Relaxed structures: Ag4ClI3

In Ag4ClI3 at 0.5 GPa, every Ag atom was replaced by Li or Au. Each began in the structure of Ag4ClI3, and the atoms and the lattice relaxed at 0.5 GPa within its symmetry.

Li4ClI3 (Cm), at 0.5 GPa, relaxed in PBEsol (VASP):
{"group": "Cm", "cell": {"a": 15.663, "b": 4.335, "c": 7.39, "beta": 117.95}, "sites": [["Cl", "2a", 0.2513, 0, 0.5808], ["I", "2a", 0.0124, 0.5, 0.1931], ["I", "2a", 0.2549, 0.5, 0.0705], ["I", "2a", 0.4861, 0.5, 0.6616], ["Li", "2a", 0.062, 0.5, 0.8929], ["Li", "2a", 0.0822, 0, 0.4363], ["Li", "2a", 0.2857, 0.5, 0.4745], ["Li", "2a", 0.3153, 0, 0.9405]]}

Au4ClI3 (Cm), at 0.5 GPa, relaxed in PBEsol (VASP):
{"group": "Cm", "cell": {"a": 15.874, "b": 4.466, "c": 7.941, "beta": 118.29}, "sites": [["Au", "2a", 0.0995, 0.5, 0.1674], ["Au", "2a", 0.1347, 0, 0.668], ["Au", "2a", 0.1686, 0.5, 0.9022], ["Au", "2a", 0.3562, 0.5, 0.4016], ["Cl", "2a", 0.2309, 0.5, 0.4736], ["I", "2a", 0.2867, 0, 0.0028], ["I", "2a", 0.4782, 0, 0.8097], ["I", "2a", 0.4952, 0.5, 0.3247]]}
